Crystal record: Sc2ZrN (Immm)

The starting structure is a calculated one from the Alexandria database (agm003622900).

Method
The DFT code relaxed the cell in PBEsol, with the DFT code's soft PAW datasets, plane waves to 420 eV, Gaussian smearing of 0.1 eV. A copy was also relaxed with the machine-learned potential PET-OMAD-S.

Computing times, on virtual CPUs of a shared AMD EPYC server
Method | k-points | One run
PBEsol | 11×11×11 | 35 s on 1 CPU
r2SCAN | 11×11×11 | 58 s on 1 CPU
HSE03 | 9×9×9 | 42 s on 4 CPUs
HSE06 | 9×9×9 | 42 s on 4 CPUs
PET-OMAD-S | n/a | under 1 s on 1 CPU
One run is the wall time to compute the 4-atom cell from scratch, at fixed geometry with those k-points, plus any analysis of its bands, orbitals and charges, which differs between methods.

The plasma energy is the unscreened one, from the bands' slopes on the Fermi surface, which was sampled on a fine grid of its own, and not on the k-mesh. It is not the plasmon's energy, which is shifted by transitions between bands. Among metals that have been measured, Drude fits to optical data mostly come within 10% of such values for simple and noble metals. They are up to about 40% lower for transition metals and their compounds, and lower still for strongly correlated ones. The mean over directions is a root mean square. The product ρλ of resistivity and mean free path follows from the Fermi surface alone, which was sampled on a fine grid of its own, and not on the k-mesh. It assumes one mean free path λ for all electrons, and gives neither ρ nor λ by itself. The smaller it is, the less resistivity a thin film's or wire's surfaces add. As a guide to real films it is rough: among metals that have been measured, fits to resistivity against thickness match it for some, and are larger for most, at times tenfold. The mean over directions is a harmonic one.

Structure
The crystal is orthorhombic (Immm). Its primitive cell in POSCAR format:
Sc2ZrN
1.0
-3.2261 0 0
0 4.4495 0
1.6131 -2.2248 -4.9408
N Sc Zr
1 2 1
Direct
0 0.5 0
0.653 0.653 0.3059
0.347 0.347 0.6941
0 0 0

Stability
At 0 K, PBEsol finds almost no stiffness against one strain.

Properties
Property | Method and value
Formation energy (eV/atom) | PBEsol gives −0.992, PET-OMAD-S gives −1.039
Volume per atom (Å³) | PBEsol gives 17.73, PET-OMAD-S gives 17.60
Drude plasma energy (mean over directions), in eV | PBEsol gives 3.57
Resistivity times mean free path, ρλ (mean over directions), in 10⁻¹⁶ Ω m² | PBEsol gives 12.7

It has no band gap in PBEsol, and the states at the Fermi level are mainly Sc d and Zr d. It has none in HSE03 or HSE06 either.